Relaxed structures: TiW

In TiW, one Ti atom in 16 (14-fold site) was replaced by Hf or Ta. All runs used one cell of 32 atoms, in which the atoms and the lattice relaxed.

TiW (I4/mmm), relaxed in r2SCAN (VASP):
{"group": "I4/mmm", "cell": {"a": 4.5, "c": 12.796}, "sites": [["Ti", "4d", 0, 0.5, 0.25], ["Ti", "4e", 0, 0, 0.1174], ["W", "4c", 0, 0.5, 0], ["W", "4e", 0, 0, 0.3785]]}

TiW (I4/mmm), relaxed in PBEsol (VASP):
{"group": "I4/mmm", "cell": {"a": 4.461, "c": 12.672}, "sites": [["Ti", "4d", 0, 0.5, 0.25], ["Ti", "4e", 0, 0, 0.1181], ["W", "4c", 0, 0.5, 0], ["W", "4e", 0, 0, 0.3774]]}

Hf substituting for Ti (14-fold site) in TiW (I4/mmm), 1 in 16, relaxed in r2SCAN (VASP):
{"group": "I4mm", "cell": {"a": 6.382, "c": 25.654}, "sites": [["Hf", "2a", 0, 0, 0.188], ["Ti", "2a", 0, 0, 0.3094], ["Ti", "2a", 0, 0, 0.6923], ["Ti", "2a", 0, 0, 0.8096], ["Ti", "4b", 0, 0.5, 0.058], ["Ti", "4b", 0, 0.5, 0.4415], ["Ti", "8c", 0.2437, 0.2437, 0.6239], ["Ti", "8c", 0.2494, 0.2494, 0.3754], ["W", "2a", 0, 0, 0.0605], ["W", "2a", 0, 0, 0.4392], ["W", "2a", 0, 0, 0.5597], ["W", "2a", 0, 0, 0.9393], ["W", "4b", 0, 0.5, 0.1896], ["W", "4b", 0, 0.5, 0.3111], ["W", "8c", 0.2478, 0.2478, 0.7514], ["W", "8c", 0.2494, 0.2494, 0.9997]]}

Hf substituting for Ti (14-fold site) in TiW (I4/mmm), 1 in 16, relaxed in PBEsol (VASP):
{"group": "I4mm", "cell": {"a": 6.327, "c": 25.412}, "sites": [["Hf", "2a", 0, 0, 0.1879], ["Ti", "2a", 0, 0, 0.3099], ["Ti", "2a", 0, 0, 0.6919], ["Ti", "2a", 0, 0, 0.8101], ["Ti", "4b", 0, 0.5, 0.0584], ["Ti", "4b", 0, 0.5, 0.4411], ["Ti", "8c", 0.244, 0.244, 0.6239], ["Ti", "8c", 0.2496, 0.2496, 0.3755], ["W", "2a", 0, 0, 0.0609], ["W", "2a", 0, 0, 0.4387], ["W", "2a", 0, 0, 0.5602], ["W", "2a", 0, 0, 0.9387], ["W", "4b", 0, 0.5, 0.189], ["W", "4b", 0, 0.5, 0.3116], ["W", "8c", 0.2477, 0.2477, 0.7514], ["W", "8c", 0.2495, 0.2495, 0.9996]]}

Ta substituting for Ti (14-fold site) in TiW (I4/mmm), 1 in 16, relaxed in r2SCAN (VASP):
{"group": "I4mm", "cell": {"a": 6.37, "c": 25.625}, "sites": [["Ta", "2a", 0, 0, 0.1899], ["Ti", "2a", 0, 0, 0.3101], ["Ti", "2a", 0, 0, 0.6916], ["Ti", "2a", 0, 0, 0.8089], ["Ti", "4b", 0, 0.5, 0.0584], ["Ti", "4b", 0, 0.5, 0.4415], ["Ti", "8c", 0.2492, 0.2492, 0.6248], ["Ti", "8c", 0.2498, 0.2498, 0.8754], ["W", "2a", 0, 0, 0.0606], ["W", "2a", 0, 0, 0.439], ["W", "2a", 0, 0, 0.5602], ["W", "2a", 0, 0, 0.9394], ["W", "4b", 0, 0.5, 0.1889], ["W", "4b", 0, 0.5, 0.3106], ["W", "8c", 0.2498, 0.2498, 0.7502], ["W", "8c", 0.25, 0.25, 0.0001]]}

Ta substituting for Ti (14-fold site) in TiW (I4/mmm), 1 in 16, relaxed in PBEsol (VASP):
{"group": "I4mm", "cell": {"a": 6.316, "c": 25.371}, "sites": [["Ta", "2a", 0, 0, 0.1892], ["Ti", "2a", 0, 0, 0.3105], ["Ti", "2a", 0, 0, 0.6914], ["Ti", "2a", 0, 0, 0.8094], ["Ti", "4b", 0, 0.5, 0.0586], ["Ti", "4b", 0, 0.5, 0.4412], ["Ti", "8c", 0.249, 0.249, 0.6247], ["Ti", "8c", 0.2497, 0.2497, 0.8753], ["W", "2a", 0, 0, 0.0611], ["W", "2a", 0, 0, 0.4385], ["W", "2a", 0, 0, 0.5608], ["W", "2a", 0, 0, 0.9389], ["W", "4b", 0, 0.5, 0.1884], ["W", "4b", 0, 0.5, 0.3112], ["W", "8c", 0.2497, 0.2497, 0.7503], ["W", "8c", 0.25, 0.25, 0.5]]}
